Relaxed structures: HfZrPtSe6

Sheets with different numbers of layers were taken from layered HfZrPtSe6, stacked as in the bulk. Each sheet stands free in vacuum, and its atoms and in-plane lattice relaxed.

A sheet of HfZrPtSe6 (Cm), 1 layer, relaxed in r2SCAN+rVV10:
9
Lattice="9.558 -0.0007 0 -0.7353 3.6772 0 0 0 16.3294" pbc="T T F"
Se 1.991 0.398 6.483
Se 4.794 2.871 6.569
Se 8.367 1.673 6.79
Zr 2.508 2.414 8.114
Pt 0.107 0.021 8.197
Hf 6.081 1.216 8.175
Se 4.024 0.805 9.723
Se 0.517 2.015 9.74
Se 6.901 3.292 9.675

A sheet of HfZrPtSe6 (Cm), 1 layer, relaxed in rVV10:
9
Lattice="9.665 -0.0059 0 -0.7456 3.7282 0 0 0 16.3294" pbc="T T F"
Se 2.044 0.409 6.442
Se 4.845 2.908 6.534
Se 8.453 1.69 6.767
Zr 2.514 2.441 8.113
Pt 0.128 0.026 8.201
Hf 6.121 1.224 8.172
Se 6.967 3.332 9.693
Se 4.062 0.812 9.751
Se 0.541 2.047 9.795

A sheet of HfZrPtSe6 (Cm), 2 layers, relaxed in r2SCAN+rVV10:
18
Lattice="9.5624 0.0011 0 -0.735 3.6754 0 0 0 22.4817" pbc="T T F"
Se 2.018 0.404 6.479
Se 4.775 2.866 6.519
Se 8.39 1.678 6.762
Hf 6.075 1.215 8.109
Zr 2.5 2.411 8.126
Pt 0.124 0.025 8.174
Se 6.896 3.29 9.603
Se 4.053 0.811 9.714
Se 0.507 2.013 9.743
Se 1.757 0.351 12.73
Se 7.806 1.561 12.69
Se 4.624 2.836 12.951
Hf 2.325 2.376 14.329
Zr 8.303 3.571 14.323
Pt 5.906 1.181 14.378
Se 3.865 0.773 15.834
Se 0.287 1.969 15.907
Se 6.302 3.171 15.934

A sheet of HfZrPtSe6 (Cm), 2 layers, relaxed in rVV10:
18
Lattice="9.6762 -0.0031 0 -0.7454 3.7272 0 0 0 22.4817" pbc="T T F"
Se 2.085 0.417 6.461
Se 4.832 2.904 6.487
Se 8.495 1.699 6.751
Hf 6.127 1.225 8.103
Zr 2.516 2.441 8.148
Pt 0.156 0.031 8.193
Se 6.969 3.332 9.622
Se 4.112 0.822 9.758
Se 0.538 2.046 9.817
Se 7.924 1.585 12.642
Se 1.769 0.354 12.685
Se 4.663 2.871 12.906
Hf 2.317 2.402 14.314
Zr 8.369 3.612 14.318
Pt 5.987 1.197 14.364
Se 3.892 0.778 15.835
Se 0.277 1.994 15.925
Se 6.382 3.214 15.975
